Crystal record: Cr2Pt4NiPd (I4/mmm)

Cr2Pt4NiPd was modelled from CrPt2Ni (P4/mmm) by replacing 50% of the Ni by Pd in an ordered pattern.

The geometry is from r2SCAN (our DFT code, 500 eV cutoff) under symmetry constraints. Values from the hybrid HSE06 (our DFT code) and PBEsol (our DFT code) follow a separate relaxation.

Computing times, on virtual CPUs of a shared Intel Xeon server
Method | k-points | One run
r2SCAN (our DFT code) | 10×10×10 | 3.1 min on 4 CPUs
PBEsol (our DFT code) | 10×10×10 | 4.4 min on 2 CPUs
MS1 (VASP) | 10×10×10 | not given
r2SCAN+rVV10 (our DFT code) | 10×10×10 | 2.2 min on 4 CPUs
HSE06 (our DFT code) | 8×8×8 | 4 min on 16 CPUs
HSE03 (our DFT code) | 8×8×8 | 3.6 min on 16 CPUs
PBEsol+DMFT (w2dynamics) | 10×10×10 | not given
One run is the wall time to compute the 8-atom cell from scratch, at fixed geometry with those k-points, plus any analysis of its bands, orbitals and charges, which differs between methods. DMFT's k-points and times are for primitive cells, which can have fewer atoms, and one run covers its bands and all the iterations of its loop.

r2SCAN tends to overstate a metal's moments. HSE06 tends to make a metal's bands too wide and its moments too large, so a GGA is often nearer to measurement. Bulk Cr2Pt4NiPd was computed with parallel spins. At its relaxed geometry under PBEsol, the lower of two antiparallel starts ends about 50 meV per magnetic atom higher, and no other order was tried. That test may not hold for r2SCAN, which finds much larger moments.

The crystal is tetragonal (I4/mmm). Its primitive cell in POSCAR format:
Cr2Pt4NiPd
1.0
3.8746 0 3.7925
0 3.8746 3.7925
-3.8746 0 3.7925
Cr Pd Ni Pt
2 1 1 4
Direct
0 0 0
0.5 0 0.5
0 0.5 0.5
0.5 0.5 0
0 0.5 0
0.5 0.5 0.5
0.5 0 0
0 0 0.5

At 0 K, r2SCAN finds no imaginary vibration at the zone centre. Its r2SCAN energy of mixing from CrPt2Ni and CrPt2Pd in the P4/mmm structure is +9 meV/atom.

Formation energy (eV/atom): r2SCAN gives −0.275, HSE06 gives −0.360, PBEsol gives −0.176
Spin moment per atom (μB): r2SCAN gives 0.92, HSE06 gives 1.08, PBEsol gives 0.60
Volume per atom (Å³): r2SCAN gives 14.23, HSE06 gives 14.45, PBEsol gives 13.80
Bulk modulus (GPa): PBEsol gives 241

It has no band gap in r2SCAN, and the states at the Fermi level are mainly Pt d and Cr d. It has none in HSE06 or HSE03 either. Dynamical mean-field theory (PBEsol+DMFT in w2dynamics; U = 4.5 eV and J = 0.7 eV on Cr d; U = 8.5 eV and J = 0.93 eV on Ni d; U = 5.1 eV and J = 0.7 eV on Pd d) describes the paramagnet at 600 K. Such results depend on U and J. The paramagnet is a bad metal, in which d electrons of Cr scatter too strongly to form quasiparticles, so it has no mass enhancement. It has unscreened d moments of up to 3.5 μB.